Relaxed structures: CdAsP

In CdAsP, every As atom was replaced by Sb or Bi. Each began in the structure of CdAsP, and the atoms and the lattice relaxed within its symmetry.

CdSbP (I212121), relaxed in PBEsol:
{"group": "I2_12_12_1", "cell": {"a": 4.765, "b": 7.422, "c": 8.652}, "sites": [["Cd", "4a", 0.1463, 0.5, 0.75], ["P", "4c", 0, 0.25, 0.3248], ["Sb", "4b", 0.25, 0.0277, 0.5]]}

CdSbP (I212121), relaxed in HSE06:
{"group": "I2_12_12_1", "cell": {"a": 4.813, "b": 7.618, "c": 8.723}, "sites": [["Cd", "4a", 0.1485, 0.5, 0.75], ["P", "4c", 0, 0.25, 0.3256], ["Sb", "4b", 0.25, 0.0382, 0.5]]}

CdBiP (I212121), relaxed in PBEsol:
{"group": "I2_12_12_1", "cell": {"a": 4.876, "b": 7.284, "c": 8.923}, "sites": [["Bi", "4b", 0.25, 0.4935, 0.5], ["Cd", "4a", 0.1547, 0, 0.25], ["P", "4c", 0, 0.25, 0.6726]]}

CdBiP (I212121), relaxed in HSE06:
{"group": "I2_12_12_1", "cell": {"a": 4.92, "b": 7.489, "c": 9.006}, "sites": [["Bi", "4b", 0.25, 0.4813, 0.5], ["Cd", "4a", 0.1585, 0, 0.25], ["P", "4c", 0, 0.25, 0.672]]}

CdSbP (I212121), held on the lattice of CdAsP, relaxed in r2SCAN:
{"group": "I2_12_12_1", "cell": {"a": 4.597, "b": 7.625, "c": 8.169}, "sites": [["Cd", "4a", 0.1526, 0.5, 0.75], ["P", "4c", 0, 0.25, 0.3124], ["Sb", "4b", 0.25, 0.0369, 0.5]]}

CdSbP (I212121), held on the lattice of CdAsP, relaxed in PBEsol:
{"group": "I2_12_12_1", "cell": {"a": 4.549, "b": 7.529, "c": 8.072}, "sites": [["Cd", "4a", 0.1532, 0.5, 0.75], ["P", "4c", 0, 0.25, 0.3102], ["Sb", "4b", 0.25, 0.0316, 0.5]]}

CdSbP (I212121), held on the lattice of CdAsP, relaxed in HSE06:
{"group": "I2_12_12_1", "cell": {"a": 4.594, "b": 7.671, "c": 8.145}, "sites": [["Cd", "4a", 0.1533, 0.5, 0.75], ["P", "4c", 0, 0.25, 0.3113], ["Sb", "4b", 0.25, 0.0408, 0.5]]}
